Computed properties of IrCoNiPdSi8 (R3m)

This crystal was derived from RuCoNi2Si8 (R-3m; itself made from CoSi2 by substitution) by replacing 50% of the Ni by Pd in an ordered pattern, then replacing Ru by Ir.

PBE: plane-wave DFT, gave the structure
PET-OMat-S: machine-learned potential, relaxed for itself
r2SCAN+rVV10: meta-GGA DFT, relaxed for itself

Computing times, on virtual CPUs of a shared Intel Xeon (Granite Rapids) server
Method | k-points | One run
PBE | 9×9×9 | 4.5 min on 1 CPU
r2SCAN+rVV10 | 9×9×9 | 2.9 min on 2 CPUs
PET-OMat-S | n/a | under 1 s on 1 CPU
One run is the wall time to compute the 12-atom cell from scratch, at fixed geometry with those k-points, plus any analysis of its bands, orbitals and charges, which differs between methods.

The density of states is a broadened average over interpolated bands, and can be 20% or more from the value at the Fermi level itself. The properties listed below are for a state with no moment on Co or Ni.

data_IrCoNiPdSi8
_symmetry_space_group_name_H-M 'R3m'
_symmetry_Int_Tables_number 160
_cell_length_a 3.921
_cell_length_b 3.921
_cell_length_c 39.145
_cell_angle_alpha 90
_cell_angle_beta 90
_cell_angle_gamma 120
loop_
_atom_site_label
_atom_site_fract_x
_atom_site_fract_y
_atom_site_fract_z
Si1 0 0 0.3125
Si2 0 0 0.9396
Si3 0 0 0.066
Si4 0 0 0.6926
Si5 0 0 0.8129
Si6 0 0 0.4388
Si7 0 0 0.5554
Si8 0 0 0.1821
Co1 0 0 0.4974
Pd1 0 0 0.2476
Ni1 0 0 0.7524
Ir1 0 0 0.0028

Property | Method and value
Formation energy (eV/atom) | PBE gives −0.385, PET-OMat-S gives −0.377, r2SCAN+rVV10 gives −0.378
Volume per atom (Å³) | PBE gives 14.47, PET-OMat-S gives 14.43, r2SCAN+rVV10 gives 14.01
Bulk modulus (GPa) | PET-OMat-S gives 151
Density of states within 0.4 eV of E_F (states/eV per atom) | PBE gives 0.23, r2SCAN+rVV10 gives 0.19

It has no band gap in PBE.

At 0 K, PET-OMat-S finds no imaginary vibration at the zone centre.